Relaxed structures from a DFT study of Ga on Ti's site in BaTiO3 (P4mm)

They can include metastable forms and reference structures, such as a clean host or a free molecule. Learned potentials proposed many of the starting structures, and made any amorphous part.

A periodic cell (Ba12GaO36Ti11, charge -1), relaxed in r2SCAN:
60
Lattice="-3.972 -7.944 -4.1134 3.972 -7.944 4.1134 -7.944 3.972 4.1134" pbc="T T T"
Ti -5.929 -5.954 -2.152
O -1.987 -11.92 -2.001
O -3.972 -9.94 -2.004
O -1.988 -7.973 -2.016
O -5.96 -7.947 -1.998
O -7.943 -5.959 -2.006
O -4.001 -5.958 -2.014
O -1.982 -3.941 -2.014
Ba -3.977 -7.95 -0.025
Ba -7.968 -3.962 -0.021
Ba -3.965 -3.976 -0.031
O -1.995 -13.902 0.11
O -5.957 -9.93 0.137
O -1.975 -9.93 0.111
O -9.932 -5.969 0.113
O -1.987 -5.961 0.095
O -5.958 -5.949 0.111
O -5.947 -1.988 0.105
O -1.984 -1.986 0.125
Ti -1.995 -5.962 1.948
Ti -5.963 -9.929 2.046
Ti -1.994 -9.933 1.959
Ti -5.967 -5.958 1.959
Ti -9.939 -5.929 1.965
Ga -9.934 -1.985 1.992
Ti -5.997 -1.987 1.959
Ti -2.003 -1.984 1.976
O -5.952 -11.93 2.098
O -1.987 -11.905 2.113
O -7.955 -9.931 2.094
O -3.95 -9.926 2.093
O 0.004 -9.922 2.102
O -5.951 -7.925 2.099
O -1.983 -7.938 2.109
O 1.987 -7.935 2.112
O -7.929 -5.963 2.105
O -3.962 -5.96 2.103
O -0.006 -5.959 2.102
O -5.946 -3.971 2.107
O -1.985 -3.979 2.113
O -7.918 -1.99 2.092
O -3.964 -1.991 2.11
O -5.949 -0.001 2.108
Ba -7.935 -11.903 4.095
O -5.96 -9.93 4.109
Ba -7.935 -7.962 4.093
Ba -3.991 -7.961 4.093
Ba 0.001 -7.948 4.088
Ba -7.951 -3.968 4.08
Ba -3.971 -3.965 4.092
Ba -0.006 -3.965 4.093
Ba -7.955 -0.004 4.081
Ba -3.973 -0.008 4.093
O -1.984 -5.966 4.221
O -5.955 -5.947 4.222
O -5.965 -1.985 4.223
Ti -5.962 -5.985 6.074
Ti -1.981 -5.96 6.073
Ti -5.962 -1.984 6.076
O -3.961 -5.953 6.218

A periodic cell (Ba12GaO36Ti11, charge +1), relaxed in r2SCAN:
60
Lattice="-3.972 -7.944 -4.1134 3.972 -7.944 4.1134 -7.944 3.972 4.1134" pbc="T T T"
O -3.606 -5.954 -2.426
Ti -6.132 -5.954 -2.186
O -1.98 -11.914 -2.013
O -3.96 -9.916 -2.023
O -5.909 -7.891 -2.009
O -7.941 -5.937 -2.032
O -1.889 -8.011 -1.908
O -1.89 -3.911 -1.899
Ga -1.75 -5.964 -1.762
O -5.95 -9.921 0.032
Ba -3.951 -7.956 -0.029
Ba -7.967 -3.966 0.01
Ba -3.964 -3.962 -0.021
O -2.014 -13.889 0.09
O -5.889 -5.969 0.06
O -1.983 -5.97 0.119
O -9.917 -5.928 0.092
O -5.946 -1.993 0.109
O -1.995 -1.971 0.114
O -2.018 -9.943 0.166
Ti -6.006 -9.933 1.822
Ti -5.958 -5.96 1.932
Ti -1.991 -1.989 1.947
Ti -2.019 -9.935 1.999
Ti -1.989 -5.969 2.033
Ti -9.939 -5.907 1.952
Ti -5.935 -1.99 1.961
O -1.942 -11.96 2.133
O -5.95 -11.878 2.122
O -7.924 -9.929 2.071
O 0.002 -9.944 2.109
O -5.936 -7.997 2.119
O -1.993 -7.956 2.129
O 1.988 -7.927 2.102
O -7.886 -5.98 2.063
O -3.953 -5.981 2.098
O -0.017 -5.959 2.098
O -5.919 -3.991 2.091
O -1.988 -3.964 2.099
O -7.854 -1.99 2.102
O -3.954 -1.966 2.098
O -5.935 0.032 2.095
O -4.008 -9.951 2.17
Ba -8.001 -7.883 4.045
Ba -4.012 -7.957 4.113
Ba -0.017 -7.955 4.066
Ba 3.915 -7.988 4.054
Ba -7.891 -4.022 4.141
Ba -4.007 -3.989 4.079
Ba -0.008 -3.963 4.055
Ba -7.892 0.028 4.15
Ba -3.997 0.018 4.09
O -5.949 -5.987 4.229
O -2 -5.95 4.192
O -5.952 -1.983 4.215
O -6.474 -9.922 4.674
Ti -6.001 -6.026 6.087
Ti -2.078 -5.961 6.065
Ti -5.96 -1.996 6.071
O -3.938 -5.937 6.2

A periodic cell (Ba12GaO36Ti11, charge +1), relaxed in r2SCAN:
60
Lattice="-3.972 -7.944 -4.1134 3.972 -7.944 4.1134 -7.944 3.972 4.1134" pbc="T T T"
Ti -6.158 -5.992 -2.1
O -1.986 -11.909 -1.998
O -3.967 -9.927 -1.979
O -5.965 -7.931 -1.964
O -2.336 -7.594 -2.006
O -3.468 -6.492 -1.999
O -7.955 -5.94 -2.002
Ba -3.942 -3.976 -0.008
Ba -7.964 -3.949 -0.026
O -5.968 -9.926 0.139
O -1.969 -9.922 0.068
Ba -4.021 -7.995 0.094
O -5.942 -5.935 0.057
O -5.924 -1.989 0.081
O -1.984 -1.979 0.146
O -1.945 -13.922 0.172
O -9.953 -5.934 0.152
O -1.927 -5.902 0.188
Ga -9.679 -1.751 1.824
Ti -5.965 -5.936 1.947
Ti -5.931 -1.985 1.92
Ti -6.014 -9.959 2.047
Ti -2.001 -9.927 1.954
Ti -9.979 -6.12 2
Ti -1.976 -5.922 1.978
Ti -1.988 -1.974 1.996
O -1.857 -11.987 2.112
O -5.968 -11.925 2.115
O 1.963 -11.857 2.082
O -3.899 -9.975 2.076
O -7.959 -9.931 2.11
O 0.025 -9.916 2.083
O -1.966 -7.964 2.097
O -5.998 -7.873 2.077
O 1.98 -7.94 2.096
O -3.985 -5.943 2.091
O -8.017 -5.836 2.092
O -5.946 -3.956 2.091
O -1.973 -3.964 2.146
O -7.871 -1.978 2.079
O -3.968 -1.982 2.108
O -5.94 0.014 2.116
O 0.026 -5.952 2.156
O -5.883 -9.85 4.031
Ba -3.947 -7.91 4.009
Ba -7.943 -7.956 4.069
Ba -0.019 -7.958 4.082
Ba -3.972 -3.957 4.072
Ba -0.045 -3.968 4.121
Ba -7.98 -3.934 4.073
Ba -7.95 0.008 4.097
Ba -3.984 -0.028 4.121
O -1.993 -5.961 4.243
O -5.977 -5.928 4.191
O -5.969 -1.987 4.247
Ti -6.021 -5.958 6.022
Ti -2.098 -5.975 6.073
Ti -5.988 -2.064 6.073
O -3.979 -5.965 6.198
Ba -3.998 -4 8.178

A periodic cell (Ba26GaO78Ti25, charge -1), relaxed in r2SCAN:
130
Lattice="11.9159 3.972 0 0 11.9159 -4.1134 3.972 0 12.3402" pbc="T T T"
Ti 5.949 9.931 -2.161
Ti 9.926 9.928 -2.159
Ti 1.978 9.962 -2.164
Ti 9.917 13.903 -2.164
O 1.986 7.936 -2.01
O 5.959 7.941 -2.008
O 3.98 9.922 -2.012
O 7.946 9.926 -2.008
O 11.913 9.929 -2.009
O 1.984 11.886 -2.022
O 5.965 11.91 -2.009
O 9.927 11.91 -2.007
O 7.953 13.898 -2.008
O 11.913 13.893 -2.012
O 1.984 1.985 -0.005
Ba 3.955 3.957 -0.027
Ba 7.941 3.971 -0.029
Ba 3.967 7.945 -0.032
Ba 7.94 7.944 -0.03
Ba 11.929 7.93 -0.027
Ba 3.964 11.921 -0.036
Ba 7.938 11.921 -0.032
Ba 11.917 11.919 -0.034
O 5.967 1.984 0.101
O 1.983 5.968 0.104
O 5.956 5.96 0.106
O 9.917 5.96 0.102
O 1.986 9.932 0.11
O 5.956 9.934 0.109
O 9.925 9.934 0.109
O 9.93 13.905 0.111
Ti 5.921 1.985 1.948
Ti 1.984 5.924 1.949
Ti 5.96 5.955 1.948
Ti 9.957 5.956 1.947
Ga 1.981 1.985 1.97
Ti 1.982 9.921 1.953
Ti 5.952 9.931 1.952
Ti 9.927 9.928 1.95
Ti 9.927 13.902 1.953
O 4 1.986 2.093
O 1.983 4.003 2.093
O 5.963 3.976 2.104
O 9.92 3.968 2.104
O 3.973 5.968 2.104
O 7.932 5.962 2.104
O 11.882 5.96 2.093
O 1.985 7.96 2.108
O 5.957 7.952 2.103
O 9.918 7.953 2.104
O 3.973 9.937 2.106
O 7.941 9.938 2.105
O 11.908 9.942 2.104
O 5.957 11.92 2.11
O 9.927 11.923 2.106
O 11.916 13.908 2.105
Ba 3.965 3.965 4.076
Ba 7.938 3.97 4.079
Ba 11.918 3.975 4.074
Ba 3.967 7.943 4.079
Ba 7.94 7.942 4.079
Ba 11.916 7.939 4.074
Ba 3.977 11.925 4.088
Ba 7.933 11.925 4.089
Ba 11.915 11.916 4.081
O 1.982 1.988 4.223
O 5.957 1.987 4.235
O 5.952 5.956 4.226
O 9.923 5.958 4.225
O 5.956 9.921 4.218
O 9.928 9.93 4.226
O 13.9 9.932 4.228
O 9.938 13.902 4.219
O 13.902 13.905 4.227
Ti 5.952 1.986 6.085
Ti 5.951 5.958 6.069
Ti 9.922 5.956 6.067
Ti 13.896 5.955 6.064
Ti 5.952 9.932 6.065
Ti 9.923 9.931 6.068
Ti 13.898 9.928 6.07
Ti 9.924 13.902 6.066
Ti 13.898 13.904 6.07
O 3.969 1.989 6.221
O 7.946 1.989 6.221
O 5.957 3.973 6.223
O 9.928 3.975 6.22
O 13.9 3.98 6.221
O 3.97 5.956 6.219
O 7.943 5.957 6.218
O 11.914 5.96 6.216
O 5.956 7.938 6.216
O 9.928 7.943 6.221
O 13.899 7.945 6.22
O 3.973 9.926 6.218
O 7.947 9.925 6.216
O 11.917 9.928 6.22
O 5.958 11.895 6.204
O 9.934 11.914 6.219
O 13.902 11.915 6.22
O 11.922 13.899 6.217
Ba 3.978 3.964 8.204
Ba 7.931 3.964 8.204
Ba 11.913 3.972 8.195
Ba 3.968 7.944 8.199
Ba 7.938 7.944 8.198
Ba 11.912 7.941 8.197
Ba 7.925 11.931 8.2
Ba 11.914 11.915 8.198
O 5.955 5.964 8.33
O 9.927 5.956 8.337
O 13.89 5.959 8.336
O 5.957 9.92 8.327
O 9.931 9.927 8.336
O 13.899 9.925 8.338
O 13.899 13.899 8.334
O 5.956 1.985 8.359
Ti 5.952 5.967 10.178
Ti 9.922 5.955 10.182
Ti 13.898 5.958 10.181
O 3.953 1.986 10.318
Ti 5.952 1.989 10.262
O 7.964 1.984 10.316
O 5.957 3.987 10.319
O 9.932 3.97 10.332
O 13.899 3.971 10.333
O 7.947 5.957 10.33
O 11.911 5.957 10.331
O 13.897 7.943 10.334
Ba 3.983 0.015 12.314

A periodic cell (Ba26GaO78Ti25, charge +1), relaxed in r2SCAN:
130
Lattice="11.9159 3.972 0 0 11.9159 -4.1134 3.972 0 12.3402" pbc="T T T"
Ti 5.94 9.929 -2.157
Ti 9.91 9.932 -2.17
Ti 1.988 9.98 -2.131
Ti 9.933 13.886 -2.147
O 1.991 7.908 -1.994
O 5.962 7.93 -2.006
O 3.998 9.896 -1.992
O 7.949 9.927 -2.009
O 11.906 9.933 -2.018
O 5.979 11.909 -1.997
O 9.925 11.923 -2.001
O 7.963 13.924 -1.989
O 11.914 13.896 -1.994
O 2.068 11.844 -1.899
Ba 7.917 7.957 -0.053
Ba 11.856 8.006 -0.06
Ba 3.936 3.964 -0.002
Ba 7.915 3.953 -0.048
Ba 3.957 7.934 -0.024
Ba 4.011 11.87 0.035
Ba 7.945 11.909 -0.023
Ba 11.923 11.905 -0.022
O 5.964 1.983 0.119
O 1.986 5.939 0.135
O 5.938 5.948 0.12
O 9.89 5.959 0.084
O 1.987 9.899 0.136
O 5.966 9.921 0.13
O 9.911 9.936 0.13
O 9.933 13.901 0.115
O 1.447 1.987 0.558
O 12.264 5.958 1.681
Ti 9.759 5.957 1.924
Ti 5.982 1.983 1.965
Ti 1.954 5.904 1.987
Ti 5.87 5.951 1.958
Ti 1.98 9.884 1.974
Ti 5.959 9.911 1.972
Ti 9.917 9.936 1.969
Ti 9.925 13.9 1.953
O 4.054 1.988 2.113
O 5.975 3.99 2.12
O 9.982 4.022 2.112
O 3.99 5.99 2.123
O 7.948 5.964 2.092
O 5.975 7.943 2.12
O 9.982 7.896 2.113
O 1.984 7.956 2.135
O 3.982 9.925 2.12
O 7.958 9.909 2.126
O 11.907 9.929 2.123
O 5.971 11.912 2.114
O 9.926 11.908 2.115
O 11.904 13.905 2.113
O 2.068 4.042 2.222
Ga 2.207 1.984 2.356
Ba 11.935 3.942 4.105
Ba 7.948 3.971 4.098
Ba 3.971 7.951 4.106
Ba 7.943 7.951 4.103
Ba 11.929 7.97 4.109
Ba 3.955 11.888 4.087
Ba 7.945 11.903 4.091
Ba 11.902 11.918 4.097
O 1.978 1.984 4.243
O 5.969 1.985 4.229
Ba 4.011 4.007 4.155
O 5.968 5.968 4.237
O 10.008 5.958 4.175
O 9.925 9.928 4.239
O 13.89 13.894 4.229
O 5.963 9.94 4.25
O 13.904 9.957 4.255
O 9.891 13.898 4.254
Ti 9.942 5.959 6.048
Ti 5.969 1.981 6.064
Ti 5.963 5.965 6.081
Ti 5.951 9.931 6.09
Ti 9.916 9.936 6.085
Ti 13.893 9.938 6.089
Ti 9.904 13.9 6.094
Ti 13.88 13.889 6.066
O 3.97 1.985 6.226
O 7.949 1.987 6.219
O 5.969 3.977 6.225
O 9.934 3.975 6.21
O 13.901 3.98 6.237
Ti 13.905 5.941 6.153
O 3.982 5.967 6.231
O 7.968 5.961 6.196
O 11.919 5.959 6.225
O 9.931 7.938 6.214
O 13.904 7.94 6.236
O 5.969 7.95 6.237
O 3.966 9.918 6.217
O 7.939 9.939 6.234
O 11.91 9.929 6.224
O 9.908 11.916 6.239
O 13.895 11.92 6.239
O 11.899 13.893 6.22
O 5.942 11.95 6.26
Ba 3.961 3.995 8.2
Ba 7.951 3.984 8.196
Ba 11.896 3.958 8.206
Ba 3.982 7.95 8.214
Ba 7.94 7.948 8.208
Ba 11.899 7.946 8.204
Ba 7.919 11.912 8.236
Ba 11.903 11.914 8.204
Ba 15.829 15.822 8.176
O 5.96 1.982 8.276
O 5.969 5.943 8.349
O 9.921 5.949 8.342
O 13.891 5.954 8.31
O 9.914 9.936 8.339
O 13.896 9.941 8.333
O 5.962 9.939 8.354
O 13.883 13.895 8.353
Ti 5.909 1.991 10.066
Ti 5.951 5.985 10.195
Ti 9.909 5.954 10.183
Ti 13.876 5.952 10.179
O 3.965 1.977 10.297
O 13.886 3.968 10.322
O 7.939 5.936 10.343
O 11.914 5.945 10.323
O 13.888 7.941 10.315
O 7.883 1.977 10.414
O 5.941 3.92 10.37
O 9.907 3.962 10.351

A periodic cell (Ba26GaO78Ti25, charge +1), relaxed in r2SCAN:
130
Lattice="11.9159 3.972 0 0 11.9159 -4.1134 3.972 0 12.3402" pbc="T T T"
Ti 5.947 9.95 -2.153
Ti 9.914 9.918 -2.156
Ti 1.928 9.766 -2.129
Ti 9.914 13.885 -2.148
O 1.972 7.954 -2.021
O 5.906 7.967 -2.008
O 7.921 9.926 -2.005
O 11.912 9.924 -2.003
O 3.877 10.054 -1.994
O 5.968 11.916 -2.006
O 9.917 11.909 -1.993
O 7.946 13.899 -1.999
O 11.903 13.894 -1.981
O 2.06 2.051 -0.099
Ba 4.008 3.997 -0.105
Ba 7.926 3.952 -0.061
Ba 7.92 7.942 -0.043
Ba 11.895 7.918 -0.049
Ba 3.962 7.954 -0.035
Ba 7.926 11.905 -0.014
Ba 11.873 11.894 -0.012
Ba 3.95 11.951 -0.008
O 5.972 1.982 0.099
O 1.975 5.967 0.086
O 5.942 5.96 0.113
O 1.968 9.947 0.087
O 5.938 9.925 0.111
O 9.922 9.894 0.129
O 9.911 13.878 0.139
O 9.956 5.926 0.174
Ga 2.234 2.213 1.794
Ti 5.981 1.983 1.938
Ti 1.939 5.973 1.924
Ti 5.849 5.949 1.952
Ti 9.72 5.904 2.01
Ti 1.974 9.931 1.959
Ti 5.933 9.917 1.955
Ti 9.917 9.91 1.969
Ti 9.902 13.874 1.984
O 1.621 0.34 2.108
O 4.044 1.976 2.097
O 1.955 4.026 2.086
O 5.966 3.979 2.101
O 9.908 3.968 2.145
O 12.41 5.406 2.108
O 3.961 5.948 2.092
O 7.923 5.959 2.103
O 10.047 7.845 2.131
O 1.985 7.937 2.088
O 5.944 7.926 2.106
O 3.964 9.915 2.096
O 7.957 9.867 2.107
O 11.912 9.931 2.101
O 5.959 11.886 2.113
O 9.917 11.876 2.114
O 7.947 13.882 2.126
O 11.915 13.874 2.112
O 13.896 15.863 2.13
Ba 7.908 3.932 4.126
Ba 3.976 3.963 4.112
Ba 3.952 7.937 4.087
Ba 7.926 7.941 4.104
Ba 11.946 7.913 4.106
Ba 3.97 11.906 4.094
Ba 7.926 11.901 4.088
Ba 11.909 11.901 4.085
Ba 11.877 3.923 4.202
O 9.955 5.937 4.184
O 5.946 5.952 4.222
O 5.948 9.907 4.22
O 9.93 9.901 4.217
O 13.897 9.919 4.23
O 9.941 13.882 4.203
O 13.893 13.884 4.213
O 2.026 2.023 4.333
O 5.952 1.976 4.261
Ti 9.912 13.882 6.046
Ti 13.879 13.884 6.05
Ti 5.938 1.973 6.115
Ti 5.941 5.948 6.07
Ti 9.923 5.951 6.067
Ti 13.899 5.961 6.115
Ti 5.94 9.91 6.059
Ti 9.921 9.916 6.056
Ti 13.892 9.915 6.068
O 5.954 3.97 6.228
O 9.917 3.963 6.227
O 3.968 5.95 6.217
O 7.948 5.952 6.2
O 11.892 5.954 6.237
O 5.952 7.935 6.223
O 9.921 7.931 6.209
O 3.964 9.912 6.206
O 7.936 9.919 6.217
O 11.904 9.912 6.214
O 5.955 11.893 6.203
O 9.922 11.903 6.213
O 13.89 11.909 6.222
O 11.917 13.892 6.209
O 3.982 1.973 6.27
O 13.898 7.956 6.263
Ba 3.969 3.954 8.204
Ba 7.934 3.953 8.189
Ba 11.902 3.962 8.205
Ba 3.939 7.923 8.176
Ba 7.937 7.938 8.183
Ba 11.899 7.948 8.204
Ba 3.945 11.883 8.151
Ba 7.934 11.905 8.175
Ba 11.909 11.905 8.188
O 5.961 1.975 8.34
O 5.948 5.968 8.326
O 9.918 5.966 8.328
O 13.879 5.955 8.356
O 5.927 9.948 8.373
O 9.902 9.934 8.35
O 13.889 9.929 8.353
O 13.892 13.897 8.355
Ti 5.952 1.943 10.24
Ti 5.942 5.87 10.164
Ti 13.893 5.947 10.182
Ti 9.92 5.962 10.163
O 3.952 1.983 10.318
O 7.974 1.981 10.284
O 5.955 3.994 10.283
O 9.926 3.978 10.312
O 13.881 3.966 10.325
O 7.929 5.967 10.322
O 11.894 5.973 10.343
O 13.891 7.941 10.347

A periodic cell (Ba12GaO36Ti11, charge +1), relaxed in HSE06:
60
Lattice="-3.972 -7.944 -4.1134 3.972 -7.944 4.1134 -7.944 3.972 4.1134" pbc="T T T"
O -3.583 -5.954 -2.446
Ti -6.162 -5.955 -2.201
O -1.98 -11.918 -2.011
O -3.956 -9.915 -2.015
O -5.911 -7.882 -1.997
O -7.944 -5.933 -2.019
O -1.876 -8.036 -1.89
O -1.879 -3.888 -1.88
Ga -1.736 -5.968 -1.762
Ba -3.951 -7.962 -0.039
Ba -7.972 -3.962 -0.005
Ba -3.966 -3.956 -0.026
O -2.032 -13.888 0.114
O -5.947 -9.925 0.055
O -5.888 -5.972 0.086
O -1.986 -5.97 0.12
O -9.916 -5.923 0.122
O -5.941 -1.99 0.133
O -2.016 -9.957 0.192
O -1.994 -1.957 0.15
Ti -6.008 -9.937 1.815
Ti -5.969 -5.962 1.906
Ti -9.949 -5.904 1.931
Ti -5.934 -1.988 1.934
Ti -2.001 -1.987 1.939
Ti -2.032 -9.943 1.976
Ti -1.998 -5.972 1.996
O -1.941 -11.965 2.149
O -5.947 -11.872 2.118
O -7.917 -9.925 2.06
O 0.01 -9.945 2.118
O -5.925 -8 2.113
O -1.988 -7.953 2.129
O 1.986 -7.913 2.108
O -7.866 -5.991 2.069
O -3.938 -5.982 2.101
O -0.025 -5.957 2.096
O -5.914 -3.992 2.092
O -1.988 -3.965 2.096
O -7.842 -1.992 2.109
O -3.952 -1.965 2.11
O -5.937 0.036 2.098
O -3.99 -9.951 2.176
Ba -0.021 -7.953 4.049
Ba -8.003 -7.901 4.034
Ba -0.008 -3.967 4.034
Ba -4.014 -7.953 4.089
Ba -7.887 -4.037 4.133
Ba -4.015 -3.996 4.059
Ba -7.89 0.04 4.141
Ba -4.005 0.019 4.076
O -2.001 -5.946 4.209
O -5.956 -1.982 4.241
O -5.946 -5.992 4.262
O -6.491 -9.924 4.693
Ti -2.091 -5.961 6.032
Ti -5.967 -2 6.049
Ti -6.009 -6.034 6.076
O -3.925 -5.924 6.211
Ba -4.034 -3.997 8.157

A periodic cell (Ba12GaO36Ti11, charge -1), relaxed in HSE06:
60
Lattice="-3.972 -7.944 -4.1134 3.972 -7.944 4.1134 -7.944 3.972 4.1134" pbc="T T T"
Ti -5.933 -5.957 -2.171
O -1.982 -11.927 -1.992
O -3.965 -9.941 -1.994
O -1.984 -7.983 -2.009
O -5.962 -7.947 -1.994
O -7.946 -5.959 -1.998
O -4.009 -5.957 -2.012
O -1.98 -3.932 -2.007
Ba -3.973 -3.974 -0.054
Ba -3.986 -7.951 -0.05
Ba -7.97 -3.959 -0.037
O -1.996 -13.9 0.14
O -1.975 -9.931 0.137
O -9.93 -5.971 0.139
O -1.989 -5.96 0.135
O -5.957 -5.947 0.137
O -5.946 -1.986 0.134
O -5.955 -9.929 0.17
O -1.986 -1.987 0.154
Ti -1.996 -9.935 1.938
Ti -5.976 -5.958 1.937
Ti -2 -5.962 1.936
Ti -9.949 -5.932 1.941
Ga -9.938 -1.987 1.944
Ti -6.001 -1.989 1.938
Ti -5.971 -9.932 2.023
Ti -2.01 -1.985 1.958
O -5.95 -11.93 2.106
O -1.989 -11.905 2.112
O -7.952 -9.929 2.1
O -3.941 -9.926 2.098
O 0.01 -9.92 2.111
O -5.947 -7.922 2.104
O -1.984 -7.939 2.109
O 1.991 -7.929 2.122
O -7.925 -5.963 2.112
O -3.959 -5.959 2.107
O -0.003 -5.96 2.108
O -5.942 -3.969 2.116
O -1.985 -3.978 2.117
O -7.906 -1.99 2.098
O -3.951 -1.991 2.119
O -5.946 -0.004 2.118
O -5.957 -9.929 4.108
Ba -7.926 -7.961 4.075
Ba -3.994 -7.959 4.079
Ba -0.005 -7.944 4.069
Ba -7.949 -3.969 4.065
Ba -3.966 -3.965 4.083
Ba -0.018 -3.966 4.073
Ba -7.953 -0.001 4.066
Ba -3.97 -0.008 4.079
O -5.952 -5.945 4.248
O -5.963 -1.986 4.247
O -1.984 -5.968 4.252
Ti -5.965 -5.984 6.051
Ti -1.984 -5.962 6.051
Ti -5.969 -1.985 6.052
O -3.959 -5.953 6.23
Ba -3.959 -3.958 8.192

A periodic cell (Ba12GaO36Ti11, net moment 1 μB), relaxed in HSE06:
60
Lattice="-3.972 -7.944 -4.1134 3.972 -7.944 4.1134 -7.944 3.972 4.1134" pbc="T T T"
Ti -5.927 -5.964 -2.179
O -1.984 -11.916 -2.006
O -3.957 -9.933 -2.011
O -5.966 -7.953 -2.008
O -1.981 -7.951 -2.043
O -4.027 -5.958 -1.979
Ga -1.997 -5.96 -1.951
O -7.955 -5.948 -1.995
O -1.977 -3.966 -2.046
Ba -3.984 -7.949 -0.049
Ba -7.924 -3.983 -0.041
Ba -3.991 -3.961 -0.045
O -1.989 -13.9 0.133
O -5.953 -9.932 0.114
O -1.981 -9.922 0.134
O -9.928 -5.961 0.125
O -1.987 -5.959 0.107
O -5.956 -1.984 0.139
O -1.985 -1.995 0.127
O -5.964 -5.972 0.158
Ti -5.972 -9.931 1.905
Ti -2.008 -9.933 1.934
Ti -1.999 -5.957 1.936
Ti -9.962 -5.937 1.924
Ti -6.008 -1.988 1.944
Ti -2.028 -1.989 1.932
Ti -5.981 -5.952 1.955
O -1.991 -11.903 2.115
O -7.937 -9.928 2.099
O -3.955 -9.922 2.101
O 0.01 -9.929 2.101
O -1.974 -7.93 2.111
O 1.988 -7.937 2.104
O -7.922 -5.966 2.114
O -3.946 -5.968 2.108
O 0.002 -5.958 2.096
O -5.939 -3.987 2.11
O -1.978 -3.984 2.103
O -7.886 -1.989 2.132
O -3.946 -1.995 2.11
O -5.944 0.015 2.107
O -5.952 -11.879 2.155
O -5.946 -7.973 2.156
Ba -7.978 -7.938 4.073
Ba -3.948 -7.932 4.077
Ba 0 -7.943 4.065
Ba -7.94 -3.982 4.077
Ba -3.977 -3.978 4.071
Ba 0.005 -3.981 4.061
Ba -7.942 0.012 4.074
Ba -3.983 0.005 4.065
O -5.956 -9.93 4.233
O -5.951 -5.952 4.237
O -5.95 -1.985 4.241
O -1.981 -5.944 4.253
Ti -5.97 -5.985 6.039
Ti -5.966 -1.989 6.04
Ti -1.974 -5.969 6.061
O -3.959 -5.951 6.221
Ba -4.008 -3.981 8.181

A periodic cell (Ba12GaO36Ti11, charge +1), relaxed in DD-RSH-CAM:
60
Lattice="-3.972 -7.944 -4.1134 3.972 -7.944 4.1134 -7.944 3.972 4.1134" pbc="T T T"
O -3.569 -5.956 -2.426
Ti -6.175 -5.954 -2.2
O -1.98 -11.921 -2.01
O -3.956 -9.913 -2.016
O -5.922 -7.877 -1.997
O -7.954 -5.932 -2.023
O -1.871 -8.048 -1.884
O -1.875 -3.876 -1.873
Ga -1.728 -5.967 -1.753
O -5.95 -9.923 0.046
Ba -3.947 -7.959 -0.047
Ba -7.977 -3.962 -0.005
Ba -3.963 -3.956 -0.032
O -2.035 -13.887 0.127
O -5.899 -5.97 0.091
O -1.978 -5.971 0.123
O -9.916 -5.922 0.134
O -5.948 -1.992 0.138
O -2.013 -9.963 0.204
O -1.992 -1.951 0.16
Ti -6.007 -9.938 1.798
Ti -5.969 -5.964 1.897
Ti -9.945 -5.908 1.932
Ti -5.935 -1.987 1.931
Ti -2.004 -1.988 1.94
Ti -2.031 -9.943 1.975
Ti -1.995 -5.972 1.988
O -5.946 -11.869 2.105
O -7.912 -9.924 2.058
O 0.01 -9.948 2.119
O -5.924 -8.003 2.102
O -1.991 -7.953 2.125
O 1.986 -7.91 2.111
O -7.862 -5.996 2.071
O -3.938 -5.982 2.091
O -0.025 -5.957 2.097
O -5.916 -3.995 2.086
O -1.99 -3.966 2.091
O -7.838 -1.994 2.113
O -3.956 -1.968 2.104
O -5.939 0.038 2.092
O -1.952 -11.969 2.151
O -3.994 -9.949 2.166
Ba -0.022 -7.957 4.041
Ba -7.999 -7.909 4.036
Ba -0.006 -3.964 4.024
Ba -4.013 -7.947 4.084
Ba -7.883 -4.04 4.132
Ba -4.019 -3.997 4.055
Ba -7.889 0.043 4.139
Ba -4.012 0.016 4.078
O -2.005 -5.947 4.211
O -5.946 -5.994 4.276
O -5.954 -1.982 4.25
O -6.489 -9.925 4.722
Ti -2.09 -5.96 6.023
Ti -5.967 -2.001 6.045
Ti -6.002 -6.031 6.08
O -3.92 -5.919 6.212
Ba -4.031 -3.989 8.158

A periodic cell (Ba12GaO36Ti11, charge -1), relaxed in DD-RSH-CAM:
60
Lattice="-3.972 -7.944 -4.1134 3.972 -7.944 4.1134 -7.944 3.972 4.1134" pbc="T T T"
Ti -5.942 -5.956 -2.172
O -1.985 -11.931 -1.994
O -3.966 -9.94 -1.995
O -1.985 -7.994 -2.013
O -5.96 -7.947 -1.994
O -7.95 -5.96 -1.999
O -4.019 -5.957 -2.014
O -1.981 -3.922 -2.014
Ba -3.967 -3.978 -0.054
Ba -3.977 -7.946 -0.049
Ba -7.971 -3.959 -0.039
O -1.996 -13.902 0.149
O -1.976 -9.93 0.146
O -9.932 -5.97 0.149
O -1.987 -5.959 0.145
O -5.957 -5.949 0.146
O -5.946 -1.987 0.142
O -5.954 -9.929 0.174
O -1.985 -1.986 0.162
Ti -1.997 -9.935 1.935
Ti -5.974 -5.958 1.934
Ti -2.001 -5.964 1.935
Ti -9.946 -5.941 1.941
Ga -9.939 -1.989 1.933
Ti -5.992 -1.99 1.935
Ti -5.969 -9.931 2.014
Ti -2.006 -1.986 1.953
O -5.953 -11.93 2.103
O -1.987 -11.905 2.114
O -7.951 -9.93 2.098
O -3.943 -9.927 2.1
O 0.009 -9.922 2.11
O -5.95 -7.922 2.104
O -1.981 -7.94 2.11
O 1.989 -7.926 2.12
O -7.924 -5.963 2.11
O -3.959 -5.957 2.108
O -0.004 -5.959 2.109
O -5.945 -3.97 2.114
O -1.982 -3.979 2.118
O -7.896 -1.989 2.094
O -3.947 -1.989 2.121
O -5.948 -0.004 2.115
O -5.957 -9.929 4.101
Ba -7.933 -7.963 4.073
Ba -3.992 -7.961 4.075
Ba -0.002 -7.946 4.069
Ba -7.956 -3.965 4.06
Ba -3.968 -3.964 4.079
Ba -0.009 -3.964 4.074
Ba -7.957 -0.003 4.061
Ba -3.972 -0.006 4.077
O -1.982 -5.965 4.264
O -5.954 -5.946 4.257
O -5.962 -1.985 4.258
Ti -5.966 -5.976 6.05
Ti -1.987 -5.962 6.052
Ti -5.969 -1.986 6.051
O -3.959 -5.954 6.226
Ba -3.96 -3.956 8.191
